Relaxed structures: CrPt3Se8

In CrPt3Se8, every Cr atom was replaced by Mn or W. Each began in the structure of CrPt3Se8, and the atoms and the lattice relaxed within its symmetry.

CrPt3Se8 (C2/m), spin-polarized, relaxed in r2SCAN+rVV10 (VASP):
{"group": "C2/m", "cell": {"a": 10.437, "b": 7.43, "c": 8.282, "beta": 129.03}, "sites": [["Cr", "2b", 0, 0.5, 0], ["Pt", "2a", 0, 0, 0], ["Pt", "4f", 0.25, 0.25, 0.5], ["Se", "4i", 0.0404, 0.5, 0.3337], ["Se", "4i", 0.0433, 0, 0.3337], ["Se", "8j", 0.2109, 0.2496, 0.1668]]}

MnPt3Se8 (C2/m), spin-polarized, relaxed in rev-vdW-DF2 (VASP):
{"group": "C2/m", "cell": {"a": 10.24, "b": 7.449, "c": 8.232, "beta": 128.33}, "sites": [["Mn", "2b", 0, 0.5, 0], ["Pt", "2a", 0, 0, 0], ["Pt", "4f", 0.25, 0.25, 0.5], ["Se", "4i", 0.0353, 0.5, 0.3263], ["Se", "4i", 0.0386, 0, 0.3339], ["Se", "8j", 0.2093, 0.2557, 0.1625]]}

WPt3Se8 (C2/m), unstable to distortion according to a learned potential, relaxed in rev-vdW-DF2 (VASP):
{"group": "C2/m", "cell": {"a": 10.544, "b": 7.491, "c": 8.349, "beta": 129.15}, "sites": [["Pt", "2a", 0, 0, 0], ["Pt", "4f", 0.25, 0.25, 0.5], ["Se", "4i", 0.2065, 0, 0.6682], ["Se", "4i", 0.2086, 0.5, 0.6661], ["Se", "8j", 0.0469, 0.2516, 0.8348], ["W", "2b", 0, 0.5, 0]]}
